Computed properties of VW2Ge6 (C2/m)

This crystal was derived from VW2Si6 (C2/m; itself made from WSi2 by substitution) by replacing Si by Ge.

How was it computed?
PBEsol: plane-wave DFT, gave the structure
MACE-MPA-0: machine-learned potential, relaxed for itself
r2SCAN: meta-GGA DFT, relaxed for itself

Computing times, on virtual CPUs of a shared Intel Xeon (Granite Rapids) server
Method | k-points | One run
PBEsol | 8×8×8 | 2.7 min on 2 CPUs
r2SCAN | 8×8×8 | 1.8 min on 4 CPUs
MACE-MPA-0 | n/a | under 1 s on 1 CPU
One run is the wall time to compute the 9-atom cell from scratch, at fixed geometry with those k-points, plus any analysis of its bands, orbitals and charges, which differs between methods.

The density of states is a broadened average over interpolated bands, and can be 20% or more from the value at the Fermi level itself.

Where are the atoms?
The crystal is monoclinic (C2/m). Its primitive cell in JSON:
{"lattice_angstrom": [[6.1847, -2.3232, -0.0771], [6.1847, 2.3232, -0.0771], [-0.8988, 0.0, 4.6136]], "species": ["Ge", "Ge", "Ge", "Ge", "Ge", "Ge", "V", "W", "W"], "fractional": [[0.5542, 0.5542, 0.2875], [0.4458, 0.4458, 0.7125], [0.2171, 0.2171, 0.6119], [0.1096, 0.1096, 0.049], [0.8904, 0.8904, 0.951], [0.7829, 0.7829, 0.3881], [0.0, 0.0, 0.5], [0.6671, 0.6671, 0.8352], [0.3329, 0.3329, 0.1648]]}

What does the calculation predict?
Property | PBEsol | MACE-MPA-0 | r2SCAN
Formation energy (eV/atom) | −0.110 | −0.050 | 0.044
Volume per atom (Å³) | 14.70 | 15.25 | 14.86
Bulk modulus (GPa) | n/a | 152 | n/a
Density of states within 0.4 eV of E_F (states/eV per atom) | 0.34 | n/a | 0.31

It has no band gap in PBEsol, and the states at the Fermi level are mainly W d and V d.

What is known of its stability?
At 0 K, MACE-MPA-0 finds no imaginary vibration in a supercell of 72 atoms.